Computed properties of Li2BaMgAs2O8 (P-3)

This crystal was modelled from Li2BaMgP2O8 (P-3) by replacing P by As.

The geometry is from PBEsol (VASP, 520 eV cutoff) under symmetry constraints. Single-point runs followed with the hybrid HSEsol (VASP) and r2SCAN (VASP). Values from the machine-learned potential MACE-MPA-0 follow a separate relaxation.

Computing times, on virtual CPUs of a shared server
Method | k-points | One run
PBEsol (VASP) | 6×6×4 | 4.4 min on 1 CPU
r2SCAN (VASP) | 6×6×4 | 5.2 min on 2 CPUs
HSEsol (VASP) | 3×3×2 | 3.3 min on 4 CPUs
MACE-MPA-0 | n/a | under 1 s on 1 CPU
One run is the wall time to compute the 14-atom cell from scratch, at fixed geometry with those k-points, plus any analysis of its bands, orbitals and charges, which differs between methods.

The crystal is trigonal (P-3). Its primitive cell in fractional coordinates:
a, b, c = 5.196, 5.196, 7.224 Å; α, β, γ = 90°, 90°, 120°
Li 0.6667 0.3333 0.2404
Li 0.3333 0.6667 0.7596
O 0.6667 0.3333 0.5156
O 0.3333 0.6667 0.4844
O 0.3358 0.3002 0.8223
O 0.9644 0.6642 0.8223
O 0.6998 0.0356 0.8223
O 0.6642 0.6998 0.1777
O 0.0356 0.3358 0.1777
O 0.3002 0.9644 0.1777
Mg 0 0 0
As 0.6667 0.3333 0.7519
As 0.3333 0.6667 0.2481
Ba 0 0 0.5

Band gap (eV): PBEsol gives 3.81, HSEsol gives 5.68, r2SCAN gives 4.58
Formation energy (eV/atom): PBEsol gives −2.141, MACE-MPA-0 gives −2.204
Volume per atom (Å³): PBEsol gives 12.06, MACE-MPA-0 gives 12.49
Bulk modulus (GPa): MACE-MPA-0 gives 82
Harmonic-mean electron mass (m_e): PBEsol gives 0.493

In PBEsol the gap is nearly direct; the valence edge is mainly O p.

At 0 K, MACE-MPA-0 finds no imaginary vibration in a supercell of 56 atoms.